Relaxed structures: Y3Pd2Ga

In Y3Pd2Ga, one Y atom in 12 (8-fold site) was replaced by Ti, Zr or La. All runs used one cell of 24 atoms, in which the atoms and the lattice relaxed.

Ti substituting for Y (8-fold site) in Y3Pd2Ga (P4/mmm), 1 in 12, relaxed in r2SCAN:
{"group": "I4/mmm", "cell": {"a": 6.982, "c": 21.111}, "sites": [["Ga", "8f", 0.25, 0.25, 0.25], ["Pd", "16m", 0.2292, 0.2292, 0.0766], ["Ti", "2a", 0, 0, 0], ["Y", "2b", 0, 0, 0.5], ["Y", "4c", 0, 0.5, 0], ["Y", "4e", 0, 0, 0.163], ["Y", "4e", 0, 0, 0.339], ["Y", "8g", 0, 0.5, 0.1622]]}

Ti substituting for Y (8-fold site) in Y3Pd2Ga (P4/mmm), 1 in 12, relaxed in PBEsol:
{"group": "I4/mmm", "cell": {"a": 6.926, "c": 20.769}, "sites": [["Ga", "8f", 0.25, 0.25, 0.25], ["Pd", "16m", 0.2296, 0.2296, 0.0766], ["Ti", "2a", 0, 0, 0], ["Y", "2b", 0, 0, 0.5], ["Y", "4c", 0, 0.5, 0], ["Y", "4e", 0, 0, 0.1634], ["Y", "4e", 0, 0, 0.3393], ["Y", "8g", 0, 0.5, 0.1624]]}

Zr substituting for Y (8-fold site) in Y3Pd2Ga (P4/mmm), 1 in 12, relaxed in r2SCAN:
{"group": "I4/mmm", "cell": {"a": 7.005, "c": 21.232}, "sites": [["Ga", "8f", 0.25, 0.25, 0.25], ["Pd", "16m", 0.2357, 0.2357, 0.0792], ["Y", "2b", 0, 0, 0.5], ["Y", "4c", 0, 0.5, 0], ["Y", "4e", 0, 0, 0.164], ["Y", "4e", 0, 0, 0.3382], ["Y", "8g", 0, 0.5, 0.163], ["Zr", "2a", 0, 0, 0]]}

Zr substituting for Y (8-fold site) in Y3Pd2Ga (P4/mmm), 1 in 12, relaxed in PBEsol:
{"group": "I4/mmm", "cell": {"a": 6.95, "c": 20.873}, "sites": [["Ga", "8f", 0.25, 0.25, 0.25], ["Pd", "16m", 0.2362, 0.2362, 0.0791], ["Y", "2b", 0, 0, 0.5], ["Y", "4c", 0, 0.5, 0], ["Y", "4e", 0, 0, 0.1642], ["Y", "4e", 0, 0, 0.3384], ["Y", "8g", 0, 0.5, 0.1631], ["Zr", "2a", 0, 0, 0]]}

La substituting for Y (8-fold site) in Y3Pd2Ga (P4/mmm), 1 in 12, relaxed in r2SCAN:
{"group": "I4/mmm", "cell": {"a": 7.036, "c": 21.511}, "sites": [["Ga", "8f", 0.25, 0.25, 0.25], ["La", "2a", 0, 0, 0], ["Pd", "16m", 0.244, 0.244, 0.4137], ["Y", "2b", 0, 0, 0.5], ["Y", "4c", 0, 0.5, 0], ["Y", "4e", 0, 0, 0.1648], ["Y", "4e", 0, 0, 0.3356], ["Y", "8g", 0, 0.5, 0.1643]]}

La substituting for Y (8-fold site) in Y3Pd2Ga (P4/mmm), 1 in 12, relaxed in PBEsol:
{"group": "I4/mmm", "cell": {"a": 6.962, "c": 21.232}, "sites": [["Ga", "8f", 0.25, 0.25, 0.25], ["La", "2a", 0, 0, 0], ["Pd", "16m", 0.244, 0.244, 0.4143], ["Y", "2b", 0, 0, 0.5], ["Y", "4c", 0, 0.5, 0], ["Y", "4e", 0, 0, 0.1647], ["Y", "4e", 0, 0, 0.3353], ["Y", "8g", 0, 0.5, 0.1644]]}
